Crystal record: Rb2InBr4Cl (I4mm)

This crystal was derived from Cs2InCl5 (I4mm) by replacing 80% of the Cl by Br in an ordered pattern, then replacing Cs by Rb.

The geometry is from r2SCAN (VASP, 450 eV cutoff) under symmetry constraints. Values from the hybrid HSE06 (VASP) and PBEsol (Quantum ESPRESSO) follow a separate relaxation.

Computing times, on virtual CPUs of a shared Intel Xeon server
Method | k-points | One run
r2SCAN (VASP) | 5×5×5 | not given
r2SCAN (GPAW) | 5×5×5 | 8.4 min on 8 CPUs
PBEsol (Quantum ESPRESSO) | 5×5×5 | not given
MVS (VASP) | 5×5×5 | not given
HSE06 (VASP) | 3×3×3 | not given
CAM-B3LYP (VASP) | 3×3×3 | not given
One run is the wall time to compute the 8-atom cell from scratch, at fixed geometry with those k-points, plus any analysis of its bands, orbitals and charges, which differs between methods. Semilocal runs correct the energies, forces and stresses of HSE06 (VASP) for a coarse k-mesh, and a single run's time leaves them out.

A machine-learned potential finds that this structure, once disturbed, distorts and gains at least 12 meV per atom. The formation energy's elemental references include the Br2 molecule.

The crystal is tetragonal (I4mm). Its primitive cell in extended XYZ format, in Å:
8
Lattice="-3.9468 3.9468 4.8402 3.9468 -3.9468 4.8402 3.9468 3.9468 -4.8402" pbc="T T T"
Cl 0 0 0.358
Br -1.834 1.834 7.145
Br 1.834 1.834 7.145
Br 1.834 -1.834 7.145
Br 2.113 2.113 2.305
In 0 0 7.652
Rb 3.947 0 4.805
Rb 0 3.947 4.805

At 0 K, the machine-learned potential PET-OMat-S finds a vibration that is very soft or unstable.

Band gap (eV): r2SCAN gives 3.12, HSE06 gives 3.91, PBEsol gives 2.58
Formation energy (eV/atom): r2SCAN gives −1.676, HSE06 gives −1.534, PBEsol gives −1.486
Volume per atom (Å³): r2SCAN gives 37.70, HSE06 gives 39.17, PBEsol gives 36.39
Harmonic-mean electron mass (m_e): r2SCAN gives 0.535

In r2SCAN the gap is direct; the valence edge is mainly Br p; the conduction edge is mainly In s and Br p. CAM-B3LYP typically makes a semiconductor's gap 2.5 eV too wide. The hybrid CAM-B3LYP in the program VASP disagrees on the band gap, giving 6.54 eV.